Relaxed structures: Pb2ZrTiO6

In Pb2ZrTiO6, every Ti atom was replaced by Nb, Sn or Hf. Each began in the structure of Pb2ZrTiO6, and the atoms and the lattice relaxed within its symmetry.

Pb2ZrTiO6 (P4/mmm), unstable to distortion according to a learned potential, relaxed in PBE (GPAW):
{"group": "P4/mmm", "cell": {"a": 4.094, "c": 8.107}, "sites": [["O", "2e", 0, 0.5, 0.5], ["O", "2f", 0, 0.5, 0], ["O", "2h", 0.5, 0.5, 0.2621], ["Pb", "2g", 0, 0, 0.2637], ["Ti", "1d", 0.5, 0.5, 0.5], ["Zr", "1c", 0.5, 0.5, 0]]}

Pb2ZrNbO6 (P4/mmm), unstable to distortion according to a learned potential, relaxed in PBE (GPAW):
{"group": "P4/mmm", "cell": {"a": 4.13, "c": 8.254}, "sites": [["Nb", "1d", 0.5, 0.5, 0.5], ["O", "2e", 0, 0.5, 0.5], ["O", "2f", 0, 0.5, 0], ["O", "2h", 0.5, 0.5, 0.257], ["Pb", "2g", 0, 0, 0.2502], ["Zr", "1c", 0.5, 0.5, 0]]}
